Tetragonal Ni2SO from first principles

Ni2SO was modelled from BaO (Fm-3m) by replacing 50% of the O by S in an ordered pattern, then replacing Ba by Cd, then replacing Cd by Ni.

Quantum ESPRESSO relaxed the cell in PBEsol, with PseudoDojo 0.4.1 norm-conserving PBEsol pseudopotentials, cutoffs of 100 Ry for the orbitals and 400 Ry for the density, and Gaussian smearing of 0.1 eV. That geometry also served for r2SCAN (VASP). A copy was also relaxed with the machine-learned potential PET-MAD-S 1.6.

Computing times, on virtual CPUs of a shared server
Method | k-points | One run
PBEsol (Quantum ESPRESSO) | 10×10×7 | 1.8 min on 2 CPUs
r2SCAN (VASP) | 10×10×7 | not given
PET-MAD-S 1.6 | n/a | under 1 s on 1 CPU
One run is the wall time to compute the 4-atom cell from scratch, at fixed geometry with those k-points, plus any analysis of its bands, orbitals and charges, which differs between methods.

A machine-learned potential finds that this structure, once disturbed, distorts and gains at least 58 meV per atom. The properties listed below are for a state without spin. A further run found that under PBEsol a magnetic state lies lower, so the missing moment comes from the set-up and isn't that functional's prediction. The formation energy's elemental references include the S8 molecule. The Fermi velocity is from interpolated bands, which at times puts it 10 to 20% too low. The density of states is a broadened average over interpolated bands, and can be 20% or more from the value at the Fermi level itself.

The crystal is tetragonal (P4/mmm). Its primitive cell in extended XYZ format, in Å:
4
Lattice="2.2156 2.2156 0 -2.2156 2.2156 0 0 0 4.3726" pbc="T T T"
S 0 0 2.186
O 0 2.216 0
Ni 0 0 0
Ni 0 2.216 2.186

Property | Method and value
Formation energy (eV/atom) | PBEsol gives −0.274
Volume per atom (Å³) | PBEsol gives 10.73, PET-MAD-S 1.6 gives 10.85
Bulk modulus (GPa) | PET-MAD-S 1.6 gives 166
Density of states at E_F (states/eV per atom) | PBEsol gives 0.82, r2SCAN gives 0.75
Shear modulus (GPa) | PET-MAD-S 1.6 gives 53
Debye temperature from elasticity (K) | PET-MAD-S 1.6 gives 439
Highest phonon at Γ (cm⁻¹) | PET-MAD-S 1.6 gives 395
Mean Fermi velocity (10⁵ m/s) | PBEsol gives 4.6, r2SCAN gives 4.9

It has no band gap in PBEsol, and the states at the Fermi level are mainly Ni d.

At 0 K, local-orbital PBE in the program SIESTA finds it unstable, with imaginary vibration at the zone centre (down to 71i cm⁻¹).